Relaxed structures: PrRuGe

Films of PrRuGe with (100) faces were cut to different thicknesses. Each has the bulk's composition, and bare surfaces. The in-plane lattice was held at the bulk's, and all atoms relaxed.

PrRuGe (P4/nmm), spin-polarized, relaxed in PBEsol (our DFT code):
{"group": "P4/nmm", "origin": 2, "cell": {"a": 4.233, "c": 6.727}, "sites": [["Ge", "2c", 0.25, 0.25, 0.1992], ["Pr", "2c", 0.25, 0.25, 0.6864], ["Ru", "2a", 0.25, 0.75, 0]]}

PrRuGe (P4/nmm), spin-polarized, relaxed in r2SCAN (VASP):
{"group": "P4/nmm", "origin": 2, "cell": {"a": 4.31, "c": 6.95}, "sites": [["Ge", "2c", 0.25, 0.25, 0.1843], ["Pr", "2c", 0.25, 0.25, 0.6889], ["Ru", "2a", 0.25, 0.75, 0]]}

The (100) surface of PrRuGe (P4/nmm), 4.2 Å film, spin-polarized, relaxed in PBEsol (our DFT code):
6
Lattice="4.2329 0 0 0 6.727 0 0 0 15.1164" pbc="T T F"
Ge 0 1.472 6.406
Pr 0 4.962 6.529
Ru 2.116 0.214 6.664
Ru 0 6.513 8.452
Pr 2.116 1.765 8.588
Ge 2.116 5.255 8.71
